MnRu3Sn6 (P-4c2)

The starting structure is that of Ru2Sn3 (P-4c2), with the Ru on one of its sites replaced by Mn.

Method
VASP relaxed the atoms and the lattice in PBE, with PBE PAW potentials (Mn_pv, Ru_pv, Sn_d), a 520 eV cutoff, Gaussian smearing of 0.1 eV and 4×4×3 k-points along the computed cell's own vectors. The spins are collinear and spin–orbit coupling is left out, so no moment has an orbital part. An atom's moment is the part within a sphere round it, so the atoms' moments needn't add up to the cell's. In a test, such moments on V to Ni lay typically 0.2 to 0.4 μB from measured ordered moments. In a test, a search of spin orders like the one below ended with antiparallel spins for three in four known antiferromagnets, and with parallel ones for seven in eight ferromagnets.

Computing times, on virtual CPUs of a shared server
Method | k-points | Work | Runs | Total CPU time
PBE (VASP) | 4×4×3 | 1 cell of 20 atoms, relaxed | 6 | 4.4 h
A total includes any relaxation, mostly from another method's geometry, and further runs for band edges, spin states, other properties or references, whose cells and meshes can differ.

The PBE formation energy is against the pure elements, each relaxed by the same method, and has no fitted corrections. In a test on known compounds, such values lay typically 0.05 eV per atom from measured enthalpies, and over 0.18 in one case of ten. It doesn't show whether the crystal is stable against other compounds.

Results
Property | Method and value
Net spin moment of the 20-atom cell | PBE gives 0.00 μB
Formation energy | PBE gives −0.040 eV/atom
Volume | PBE gives 19.54 Å³ per atom

In PBE the state given has antiparallel spins that cancel, and no gap or one of under 0.1 eV. Its spins started with sizes of 4 μB on Mn. The crystal was first relaxed from a start with parallel spins, and one other pattern of signs was then tried at that geometry. That lay 14 meV per atom of Mn below the first state, so it was relaxed in its turn and is the one given. The first had parallel spins, with a net moment of 2.10 μB for this cell. An order that wasn't tried may lie lower. The relaxation kept the symmetry of the atoms and their starting spins. Any distortions of under 0.02 Å were then averaged out.

Structure
The crystal is tetragonal (P-4c2). Its 20-atom cell in JSON:
{"lattice_angstrom": [[6.268, 0.0, 0.0], [0.0, 6.268, 0.0], [0.0, 0.0, 9.9475]], "species": ["Mn", "Mn", "Ru", "Ru", "Ru", "Ru", "Ru", "Ru", "Sn", "Sn", "Sn", "Sn", "Sn", "Sn", "Sn", "Sn", "Sn", "Sn", "Sn", "Sn"], "fractional": [[0.5, 0.5, 0.25], [0.5, 0.5, 0.75], [0.5, 0.0, 0.1273], [0.0, 0.5, 0.8727], [0.0, 0.0, 0.5], [0.0, 0.5, 0.3727], [0.5, 0.0, 0.6273], [0.0, 0.0, 0.0], [0.2224, 0.3415, 0.0842], [0.3415, 0.2224, 0.4158], [0.3415, 0.7776, 0.9158], [0.6585, 0.2224, 0.9158], [0.2224, 0.6585, 0.5842], [0.822, 0.822, 0.75], [0.6585, 0.7776, 0.4158], [0.178, 0.822, 0.25], [0.822, 0.178, 0.25], [0.7776, 0.3415, 0.5842], [0.7776, 0.6585, 0.0842], [0.178, 0.178, 0.75]]}

Spin moments in μB, in the same order of atoms:
PBE: 2.33 −2.33 0.02 −0.02 0.00 0.02 −0.02 0.00 −0.05 −0.05 0.05 0.05 0.05 0.02 −0.05 −0.02 −0.02 0.05 −0.05 0.02